Relaxed structures: Ta2C

Films of Ta2C with (001) faces were cut to different thicknesses. Each has the bulk's composition, and bare surfaces. The in-plane lattice was held at the bulk's, and all atoms relaxed.

The (001) surface of Ta2C (Fd-3m), 4.4 Å film, relaxed in PBE:
12
Lattice="6.1966 0 0 0 6.1966 0 0 0 15.2" pbc="T T F"
C 3.098 1.548 6.293
C 3.098 4.648 6.293
Ta 1.618 0 6.629
Ta 4.578 0 6.629
Ta 1.612 3.098 6.586
Ta 4.584 3.098 6.586
Ta 0 1.618 8.571
Ta 3.098 1.612 8.614
Ta 0 4.578 8.571
Ta 3.098 4.584 8.614
C 1.548 3.098 8.907
C 4.648 3.098 8.907

The (001) surface of Ta2C (Fd-3m), 6.6 Å film, relaxed in PBE:
18
Lattice="6.1966 0 0 0 6.1966 0 0 0 17.3906" pbc="T T F"
C 3.098 1.547 6.317
C 3.098 4.649 6.317
Ta 1.609 0 6.604
Ta 4.588 0 6.604
Ta 1.625 3.098 6.577
Ta 4.571 3.098 6.577
Ta 0 1.523 8.691
Ta 3.098 1.523 8.699
C 1.549 3.098 8.695
C 4.647 3.098 8.695
Ta 0 4.674 8.691
Ta 3.098 4.674 8.699
Ta 1.489 0 10.787
Ta 4.707 0 10.787
Ta 1.473 3.098 10.814
Ta 4.724 3.098 10.814
C 0 1.547 11.073
C 0 4.649 11.073

The (001) surface of Ta2C (Fd-3m), 8.8 Å film, relaxed in PBE:
24
Lattice="6.1966 0 0 0 6.1966 0 0 0 19.5811" pbc="T T F"
C 3.098 1.544 6.352
C 3.098 4.653 6.352
Ta 1.625 3.098 6.584
Ta 4.571 3.098 6.584
Ta 1.609 0 6.674
Ta 4.587 0 6.674
Ta 3.098 1.534 8.703
Ta 0 1.572 8.703
C 1.558 3.098 8.712
C 4.639 3.098 8.712
Ta 0 4.625 8.703
Ta 3.098 4.662 8.703
Ta 1.564 0 10.878
Ta 4.633 0 10.878
C 0 1.54 10.869
Ta 1.526 3.098 10.878
Ta 4.67 3.098 10.878
C 0 4.656 10.869
Ta 3.098 1.489 12.907
Ta 3.098 4.707 12.907
Ta 0 1.473 12.997
Ta 0 4.724 12.997
C 1.554 0 13.23
C 4.642 0 13.23
